Computed properties of Sr6AlGaN6 (P-6)

Sr6AlGaN6 was derived from Sr3GaN3 (P63/m) by replacing 50% of the Ga by Al in an ordered pattern.

We optimised the atoms and lattice with plane-wave PBE in our DFT code, keeping the symmetry. We then ran the hybrid HSE06@PBE (GPAW) on the result. For comparison we relaxed it with the machine-learned potential PET-OMat-S and PBE+D3(BJ) (VASP).

Computing times, on virtual CPUs of a shared Intel Xeon (Granite Rapids) server
Method | k-points | One run
PBE (our DFT code) | 4×4×5 | 37 s on 1 CPU
PBE+D3(BJ) (VASP) | 4×4×5 | not given
r2SCAN (our DFT code) | 4×4×5 | 49 s on 1 CPU
HSE06@PBE (GPAW) | 2×2×3 | not given
PET-OMat-S | n/a | under 1 s on 1 CPU
One run is the wall time to compute the 14-atom cell from scratch, at fixed geometry with those k-points, plus any analysis of its bands, orbitals and charges, which differs between methods.

data_Sr6AlGaN6
_symmetry_space_group_name_H-M 'P-6'
_symmetry_Int_Tables_number 174
_cell_length_a 7.631
_cell_length_b 7.631
_cell_length_c 5.415
_cell_angle_alpha 90
_cell_angle_beta 90
_cell_angle_gamma 120
loop_
_atom_site_label
_atom_site_fract_x
_atom_site_fract_y
_atom_site_fract_z
N1 0.4012 0.3048 0.5
N2 0.1038 0.41 0
Al1 0.3333 0.6667 0
Ga1 0.6667 0.3333 0.5
Sr1 0.0716 0.3593 0.5
Sr2 0.3574 0.286 0

At 0 K, PBE finds no imaginary vibration at the zone centre.

Band gap (eV): PBE gives 0.55, HSE06@PBE gives 1.43, PBE+D3(BJ) gives 0.56
Formation energy (eV/atom): PBE gives −0.702, PET-OMat-S gives −0.765, PBE+D3(BJ) gives −0.832
Volume per atom (Å³): PBE gives 19.50, PET-OMat-S gives 19.58, PBE+D3(BJ) gives 18.95
Bulk modulus (GPa): PBE gives 59, PET-OMat-S gives 59
Harmonic-mean electron mass (m_e): PBE gives 0.190, PBE+D3(BJ) gives 0.198
Harmonic-mean hole mass (m_e): PBE+D3(BJ) gives 1.45
Shear modulus (GPa): PBE gives 36, PET-OMat-S gives 36

In PBE the valence edge is mainly N p.